Crystal record: HfZr4Se10 (C2/m)

The starting structure is that of ZrSe2 (P-3m1), with 1/5 of the Zr replaced by Hf in one ordered arrangement.

Method
VASP relaxed the cell in HSE06+D3, with PBE PAW potentials (Se, Zr_sv, Hf_pv), a 450 eV cutoff, Gaussian smearing of 0.02 eV, 25% exact exchange screened at 0.2 1/Å, Pulay mixing, and energies, forces and stresses corrected to twice the k-points along each axis by r2SCAN's change. A copy was also relaxed with r2SCAN+D3(BJ) (our DFT code) and the machine-learned potential PET-OMat-S+D3(BJ).

Computing times, on virtual CPUs of a shared AMD EPYC server
Method | k-points | One run
HSE06+D3 (VASP) | 3×3×1 | not given
r2SCAN+D3(BJ) (our DFT code) | 7×7×2 | 61 s on 4 CPUs
SCAN+rVV10 (VASP) | 7×7×2 | not given
r2SCAN+D3(BJ)-ATM (our DFT code) | 7×7×2 | 52 s on 2 CPUs
PET-OMat-S+D3(BJ) | n/a | under 1 s on 1 CPU
One run is the wall time to compute the 15-atom cell from scratch, at fixed geometry with those k-points, plus any analysis of its bands, orbitals and charges, which differs between methods. Semilocal runs correct the energies, forces and stresses of HSE06+D3 (VASP) for a coarse k-mesh, and a single run's time leaves them out.

HSE06+D3 (VASP): In tests on layered crystals, this functional mostly had a layer's own lattice within 1%, but put the layers 2 to 3% too far apart. The HSE06+D3 k-mesh is coarse, which can put its gap about 0.1 eV off.

Structure
data_HfZr4Se10
_symmetry_space_group_name_H-M 'C2/m'
_symmetry_Int_Tables_number 12
_cell_length_a 14.217
_cell_length_b 3.77
_cell_length_c 14.483
_cell_angle_alpha 90
_cell_angle_beta 91.51
_cell_angle_gamma 90
loop_
_atom_site_label
_atom_site_fract_x
_atom_site_fract_y
_atom_site_fract_z
Se1 0.369 0 0.0159
Se2 0.7677 0 0.2165
Se3 0.0328 0 0.1816
Se4 0.1676 0 0.4169
Se5 0.4328 0 0.3826
Zr1 0.4002 0 0.1994
Zr2 0.1999 0 0.6002
Hf1 0 0 0

Properties
Property | HSE06+D3 | r2SCAN+D3(BJ) | PET-OMat-S+D3(BJ)
Band gap (eV) | 1.02 | 0.63 | n/a
Formation energy (eV/atom) | n/a | −1.573 | −1.346
Volume per atom (Å³) | 25.87 | 25.47 | 24.36
Bulk modulus (GPa) | n/a | n/a | 41

In HSE06+D3 the valence edge is mainly Se p. rVV10 in our DFT code disagrees on the band gap, giving 0.25 eV.

Stability
At 0 K, rVV10 in our DFT code finds no imaginary vibration at the zone centre.